Relaxed structures: ZnO

Films of ZnO with (11-20) faces were cut to different thicknesses. Each has the bulk's composition, and bare surfaces. The in-plane lattice was held at the bulk's, and all atoms relaxed.

The (11-20) surface of ZnO (P63mc), 4.9 Å film, relaxed in PBE (VASP):
12
Lattice="5.306 0 0 0 5.693 0 0 0 16.2868" pbc="T T F"
O 3.347 1.011 6.498
O 0.694 4.682 6.498
Zn 5.195 0.7 6.7
Zn 2.542 4.993 6.7
O 0.691 1.845 8.143
Zn 2.703 1.966 8.143
Zn 0.05 3.727 8.143
O 3.344 3.848 8.143
Zn 5.195 0.7 9.586
Zn 2.542 4.993 9.586
O 3.347 1.011 9.789
O 0.694 4.682 9.789

The (11-20) surface of ZnO (P63mc), 6.6 Å film, relaxed in PBE (VASP):
16
Lattice="5.306 0 0 0 5.693 0 0 0 17.9303" pbc="T T F"
O 3.34 0.986 6.488
O 0.687 4.707 6.488
Zn 5.188 0.716 6.76
Zn 2.535 4.977 6.76
Zn 2.679 1.951 8.063
Zn 0.026 3.742 8.063
O 0.675 1.863 8.156
O 3.328 3.83 8.156
O 3.328 0.984 9.774
O 0.675 4.709 9.774
Zn 0.026 0.896 9.867
Zn 2.679 4.797 9.867
Zn 2.535 2.13 11.17
Zn 5.188 3.563 11.17
O 0.687 1.861 11.443
O 3.34 3.832 11.443

The (11-20) surface of ZnO (P63mc), 8.2 Å film, relaxed in PBE (VASP):
20
Lattice="5.306 0 0 0 5.693 0 0 0 19.5737" pbc="T T F"
O 3.33 0.987 6.491
O 0.677 4.706 6.491
Zn 5.18 0.719 6.738
Zn 2.527 4.974 6.738
O 0.67 1.875 8.134
Zn 2.681 1.932 8.097
Zn 0.028 3.761 8.097
O 3.323 3.818 8.134
Zn 0.019 0.925 9.787
O 3.311 0.98 9.787
O 0.658 4.713 9.787
Zn 2.672 4.768 9.787
O 0.67 1.875 11.44
O 3.323 3.818 11.44
Zn 2.681 1.932 11.477
Zn 0.028 3.761 11.477
Zn 5.18 0.719 12.836
Zn 2.527 4.974 12.836
O 3.33 0.987 13.083
O 0.677 4.706 13.083

The (11-20) surface of ZnO (P63mc), 9.9 Å film, relaxed in PBE (VASP):
24
Lattice="5.306 0 0 0 5.693 0 0 0 21.2171" pbc="T T F"
O 3.327 0.984 6.489
O 0.674 4.709 6.489
Zn 5.177 0.72 6.747
Zn 2.524 4.973 6.747
O 0.664 1.876 8.142
Zn 2.672 1.935 8.085
Zn 0.019 3.758 8.085
O 3.317 3.817 8.142
Zn 0.019 0.934 9.816
O 3.311 0.967 9.769
O 0.658 4.726 9.769
Zn 2.671 4.759 9.816
O 0.658 1.88 11.448
Zn 2.671 1.912 11.401
Zn 0.019 3.781 11.401
O 3.311 3.813 11.448
Zn 0.019 0.912 13.133
O 3.317 0.971 13.075
O 0.664 4.722 13.075
Zn 2.672 4.781 13.133
Zn 2.524 2.126 14.47
Zn 5.177 3.567 14.47
O 0.674 1.862 14.728
O 3.327 3.831 14.728
